Relaxed structures: V2NiCu

One point defect at a time was put into V2NiCu: V-on-Ni antisite; Cu-on-Ni antisite. The perfect cell has 36 atoms. Its lattice was held, and the atoms relaxed.

V2NiCu (P4/mmm), relaxed in PBEsol:
{"group": "P4/mmm", "cell": {"a": 2.487, "c": 7.598}, "sites": [["Cu", "1d", 0.5, 0.5, 0.5], ["Ni", "1c", 0.5, 0.5, 0], ["V", "2g", 0, 0, 0.2409]]}

A neutral V-on-Ni antisite in V2NiCu (P4/mmm), 36-atom cell, relaxed in r2SCAN:
{"group": "P4/mmm", "cell": {"a": 7.51, "c": 7.614}, "sites": [["Cu", "1b", 0, 0, 0.5], ["Cu", "4k", 0.3347, 0.3347, 0.5], ["Cu", "4m", 0, 0.3353, 0.5], ["Ni", "4j", 0.3312, 0.3312, 0], ["Ni", "4l", 0, 0.3354, 0], ["V", "1a", 0, 0, 0], ["V", "2h", 0.5, 0.5, 0.2364], ["V", "8r", 0.1672, 0.1672, 0.2477], ["V", "8t", 0.1647, 0.5, 0.2391]]}

A neutral V-on-Ni antisite in V2NiCu (P4/mmm), 36-atom cell, relaxed in PBEsol:
{"group": "P4/mmm", "cell": {"a": 7.462, "c": 7.598}, "sites": [["Cu", "1b", 0, 0, 0.5], ["Cu", "4k", 0.3345, 0.3345, 0.5], ["Cu", "4m", 0, 0.335, 0.5], ["Ni", "4j", 0.3315, 0.3315, 0], ["Ni", "4l", 0, 0.3357, 0], ["V", "1a", 0, 0, 0], ["V", "2h", 0.5, 0.5, 0.2369], ["V", "8r", 0.1669, 0.1669, 0.2468], ["V", "8t", 0.1648, 0.5, 0.2391]]}

A neutral Cu-on-Ni antisite in V2NiCu (P4/mmm), 36-atom cell, relaxed in r2SCAN:
{"group": "P4/mmm", "cell": {"a": 7.51, "c": 7.614}, "sites": [["Cu", "1a", 0, 0, 0], ["Cu", "1b", 0, 0, 0.5], ["Cu", "4k", 0.3339, 0.3339, 0.5], ["Cu", "4m", 0, 0.3338, 0.5], ["Ni", "4j", 0.3323, 0.3323, 0], ["Ni", "4l", 0, 0.333, 0], ["V", "2h", 0.5, 0.5, 0.2402], ["V", "8r", 0.1685, 0.1685, 0.244], ["V", "8t", 0.1669, 0.5, 0.2412]]}

A neutral Cu-on-Ni antisite in V2NiCu (P4/mmm), 36-atom cell, relaxed in PBEsol:
{"group": "P4/mmm", "cell": {"a": 7.462, "c": 7.598}, "sites": [["Cu", "1a", 0, 0, 0], ["Cu", "1b", 0, 0, 0.5], ["Cu", "4k", 0.3339, 0.3339, 0.5], ["Cu", "4m", 0, 0.3338, 0.5], ["Ni", "4j", 0.3324, 0.3324, 0], ["Ni", "4l", 0, 0.333, 0], ["V", "2h", 0.5, 0.5, 0.2401], ["V", "8r", 0.1685, 0.1685, 0.2437], ["V", "8t", 0.1668, 0.5, 0.241]]}
